Relaxed structures: BaSrCu

In BaSrCu, every Cu atom was replaced by Li, Ag or Pt. Each began in the structure of BaSrCu, and the atoms and the lattice relaxed within its symmetry.

BaSrCu (I4mm), relaxed in PBEsol (our DFT code):
{"group": "I4mm", "cell": {"a": 3.837, "c": 14.217}, "sites": [["Ba", "2a", 0, 0, 0.9985], ["Cu", "2a", 0, 0, 0.3656], ["Sr", "2a", 0, 0, 0.745]]}

BaSrCu (I4mm), relaxed in LDA (VASP):
{"group": "I4mm", "cell": {"a": 3.762, "c": 13.928}, "sites": [["Ba", "2a", 0, 0, 0.9986], ["Cu", "2a", 0, 0, 0.3654], ["Sr", "2a", 0, 0, 0.7451]]}

BaSrCu (I4mm), relaxed in r2SCAN+rVV10 (VASP):
{"group": "I4mm", "cell": {"a": 3.887, "c": 14.559}, "sites": [["Ba", "2a", 0, 0, 0.9979], ["Cu", "2a", 0, 0, 0.3652], ["Sr", "2a", 0, 0, 0.746]]}

BaSrCu (I4mm), relaxed in HISS (our DFT code):
{"group": "I4mm", "cell": {"a": 4.026, "c": 14.746}, "sites": [["Ba", "2a", 0, 0, 0.9999], ["Cu", "2a", 0, 0, 0.3653], ["Sr", "2a", 0, 0, 0.7439]]}

BaSrCu (I4mm), relaxed in HSE06 (our DFT code):
{"group": "I4mm", "cell": {"a": 4.007, "c": 14.682}, "sites": [["Ba", "2a", 0, 0, 0.9995], ["Cu", "2a", 0, 0, 0.3654], ["Sr", "2a", 0, 0, 0.7441]]}

BaSrLi (I4mm), relaxed in PBEsol (our DFT code):
{"group": "I4mm", "cell": {"a": 4.268, "c": 14.49}, "sites": [["Ba", "2a", 0, 0, 0.0152], ["Li", "2a", 0, 0, 0.3639], ["Sr", "2a", 0, 0, 0.7299]]}

BaSrLi (I4mm), relaxed in r2SCAN+rVV10 (VASP):
{"group": "I4mm", "cell": {"a": 4.323, "c": 15.203}, "sites": [["Ba", "2a", 0, 0, 0.0146], ["Li", "2a", 0, 0, 0.3631], ["Sr", "2a", 0, 0, 0.7314]]}

BaSrLi (I4mm), relaxed in HISS (our DFT code):
{"group": "I4mm", "cell": {"a": 4.394, "c": 15.545}, "sites": [["Ba", "2a", 0, 0, 0.0153], ["Li", "2a", 0, 0, 0.3636], ["Sr", "2a", 0, 0, 0.7301]]}

BaSrLi (I4mm), relaxed in HSE06 (our DFT code):
{"group": "I4mm", "cell": {"a": 4.381, "c": 15.379}, "sites": [["Ba", "2a", 0, 0, 0.0151], ["Li", "2a", 0, 0, 0.3634], ["Sr", "2a", 0, 0, 0.7306]]}

BaSrAg (I4mm), relaxed in PBEsol (our DFT code):
{"group": "I4mm", "cell": {"a": 3.969, "c": 14.41}, "sites": [["Ag", "2a", 0, 0, 0.3643], ["Ba", "2a", 0, 0, 0.0028], ["Sr", "2a", 0, 0, 0.7419]]}

BaSrAg (I4mm), relaxed in r2SCAN+rVV10 (VASP):
{"group": "I4mm", "cell": {"a": 4.007, "c": 14.768}, "sites": [["Ag", "2a", 0, 0, 0.364], ["Ba", "2a", 0, 0, 0.0022], ["Sr", "2a", 0, 0, 0.7429]]}

BaSrAg (I4mm), relaxed in HISS (our DFT code):
{"group": "I4mm", "cell": {"a": 4.135, "c": 14.942}, "sites": [["Ag", "2a", 0, 0, 0.3643], ["Ba", "2a", 0, 0, 0.0031], ["Sr", "2a", 0, 0, 0.7416]]}

BaSrAg (I4mm), relaxed in HSE06 (our DFT code):
{"group": "I4mm", "cell": {"a": 4.121, "c": 14.858}, "sites": [["Ag", "2a", 0, 0, 0.3642], ["Ba", "2a", 0, 0, 0.0032], ["Sr", "2a", 0, 0, 0.7417]]}

BaSrPt (I4mm), relaxed in PBEsol (our DFT code):
{"group": "I4mm", "cell": {"a": 3.776, "c": 14.461}, "sites": [["Ba", "2a", 0, 0, 0.9912], ["Pt", "2a", 0, 0, 0.3673], ["Sr", "2a", 0, 0, 0.7506]]}

BaSrPt (I4mm), relaxed in LDA (VASP):
{"group": "I4mm", "cell": {"a": 3.729, "c": 14.229}, "sites": [["Ba", "2a", 0, 0, 0.992], ["Pt", "2a", 0, 0, 0.3672], ["Sr", "2a", 0, 0, 0.7499]]}

BaSrPt (I4mm), relaxed in r2SCAN+rVV10 (VASP):
{"group": "I4mm", "cell": {"a": 3.812, "c": 14.727}, "sites": [["Ba", "2a", 0, 0, 0.9911], ["Pt", "2a", 0, 0, 0.3668], ["Sr", "2a", 0, 0, 0.7512]]}

BaSrPt (I4mm), relaxed in HISS (our DFT code):
{"group": "I4mm", "cell": {"a": 3.86, "c": 14.892}, "sites": [["Ba", "2a", 0, 0, 0.991], ["Pt", "2a", 0, 0, 0.3665], ["Sr", "2a", 0, 0, 0.7516]]}

BaSrPt (I4mm), relaxed in HSE06 (our DFT code):
{"group": "I4mm", "cell": {"a": 3.853, "c": 14.866}, "sites": [["Ba", "2a", 0, 0, 0.9909], ["Pt", "2a", 0, 0, 0.3669], ["Sr", "2a", 0, 0, 0.7513]]}

BaSrPt (I4mm), held on the lattice of BaSrCu, relaxed in r2SCAN (our DFT code):
{"group": "I4mm", "cell": {"a": 3.917, "c": 14.689}, "sites": [["Ba", "2a", 0, 0, 0.9901], ["Pt", "2a", 0, 0, 0.3664], ["Sr", "2a", 0, 0, 0.7526]]}

BaSrPt (I4mm), held on the lattice of BaSrCu, relaxed in PBEsol (our DFT code):
{"group": "I4mm", "cell": {"a": 3.837, "c": 14.217}, "sites": [["Ba", "2a", 0, 0, 0.9916], ["Pt", "2a", 0, 0, 0.3672], ["Sr", "2a", 0, 0, 0.7503]]}

BaSrPt (I4mm), held on the lattice of BaSrCu, relaxed in r2SCAN+rVV10 (VASP):
{"group": "I4mm", "cell": {"a": 3.887, "c": 14.559}, "sites": [["Ba", "2a", 0, 0, 0.9909], ["Pt", "2a", 0, 0, 0.3667], ["Sr", "2a", 0, 0, 0.7515]]}

BaSrPt (I4mm), held on the lattice of BaSrCu, relaxed in HISS (our DFT code):
{"group": "I4mm", "cell": {"a": 4.027, "c": 14.751}, "sites": [["Ba", "2a", 0, 0, 0.9899], ["Pt", "2a", 0, 0, 0.3667], ["Sr", "2a", 0, 0, 0.7524]]}

BaSrPt (I4mm), held on the lattice of BaSrCu, relaxed in HSE06 (our DFT code):
{"group": "I4mm", "cell": {"a": 4.008, "c": 14.686}, "sites": [["Ba", "2a", 0, 0, 0.9902], ["Pt", "2a", 0, 0, 0.3671], ["Sr", "2a", 0, 0, 0.7519]]}
